Relaxed structures: Sc2Al

Films of Sc2Al were cut with (10-10) or (11-20) faces. Each has the bulk's composition, and bare surfaces. The in-plane lattice was held at the bulk's, and all atoms relaxed.

The (10-10) surface of Sc2Al (P63/mmc), 12.7 Å film, relaxed in PBE (Quantum ESPRESSO):
18
Lattice="4.8954 0 0 0 6.1555 0 0 0 24.303" pbc="T T F"
Sc 0 4.617 6.461
Al 0 1.539 6.61
Sc 2.448 0.023 7.877
Sc 2.448 3.054 7.877
Sc 0 1.539 9.336
Al 0 4.617 9.307
Sc 2.448 4.617 10.705
Al 2.448 1.539 10.766
Sc 0 0 12.151
Sc 0 3.078 12.151
Al 2.448 4.617 13.537
Sc 2.448 1.539 13.598
Al 0 1.539 14.996
Sc 0 4.617 14.967
Sc 2.448 3.101 16.426
Sc 2.448 6.132 16.426
Al 0 4.617 17.693
Sc 0 1.539 17.842

The (11-20) surface of Sc2Al (P63/mmc), 12.2 Å film, relaxed in PBE (Quantum ESPRESSO):
30
Lattice="6.1555 0 0 0 8.479 0 0 0 22.7887" pbc="T T F"
Sc 1.539 1.328 6.34
Sc 4.617 7.151 6.34
Al 4.617 1.553 6.58
Sc 0 4.24 6.634
Sc 3.078 4.24 6.634
Al 1.539 6.926 6.58
Sc 0 0 8.836
Sc 3.078 0 8.836
Al 1.539 2.761 8.88
Al 4.617 5.718 8.88
Sc 4.617 2.889 9.028
Sc 1.539 5.59 9.028
Sc 1.539 1.416 11.394
Al 4.617 1.385 11.394
Sc 0 4.24 11.394
Sc 3.078 4.24 11.394
Al 1.539 7.094 11.394
Sc 4.617 7.063 11.394
Sc 4.617 2.889 13.761
Sc 1.539 5.59 13.761
Al 1.539 2.761 13.908
Al 4.617 5.718 13.908
Sc 0 0 13.952
Sc 3.078 0 13.952
Al 4.617 1.553 16.208
Sc 0 4.24 16.155
Sc 3.078 4.24 16.155
Al 1.539 6.926 16.208
Sc 1.539 1.328 16.449
Sc 4.617 7.151 16.449
